Ni3In2 (P-3m1)

This crystal was modelled from Au3In2 (P-3m1) by replacing Au by Ni.

The geometry is from r2SCAN (VASP, 450 eV cutoff) under symmetry constraints. Values from the machine-learned potential PET-OMat-S follow a separate relaxation.

Computing times, on virtual CPUs of a shared Intel Xeon server
Method | k-points | One run
r2SCAN (VASP) | 9×9×6 | not given
r2SCAN (GPAW) | 9×9×6 | 3.6 min on 4 CPUs
TPSS (VASP) | 9×9×6 | not given
r2SCAN-L (VASP) | 9×9×6 | not given
PET-OMat-S | n/a | under 1 s on 1 CPU
One run is the wall time to compute the 5-atom cell from scratch, at fixed geometry with those k-points, plus any analysis of its bands, orbitals and charges, which differs between methods.

The properties listed below are for a state with no moment on Ni. The density of states is a broadened average over interpolated bands, and can be 20% or more from the value at the Fermi level itself.

The crystal is trigonal (P-3m1). Its primitive cell in JSON:
{"lattice_angstrom": [[4.102, 0.0, 0.0], [-2.051, 3.5525, 0.0], [0.0, 0.0, 5.3132]], "species": ["In", "In", "Ni", "Ni", "Ni"], "fractional": [[0.3333, 0.6667, 0.6646], [0.6667, 0.3333, 0.3354], [0.0, 0.0, 0.0], [0.3333, 0.6667, 0.1407], [0.6667, 0.3333, 0.8593]]}

Formation energy (eV/atom): r2SCAN gives −0.027, PET-OMat-S gives −0.013
Volume per atom (Å³): r2SCAN gives 15.49, PET-OMat-S gives 15.96
Bulk modulus (GPa): PET-OMat-S gives 110
Density of states at E_F (states/eV per atom): r2SCAN gives 0.77

It has no band gap in r2SCAN, and the states at the Fermi level are mainly Ni d.

At 0 K, PET-OMat-S finds no imaginary vibration in a supercell of 40 atoms.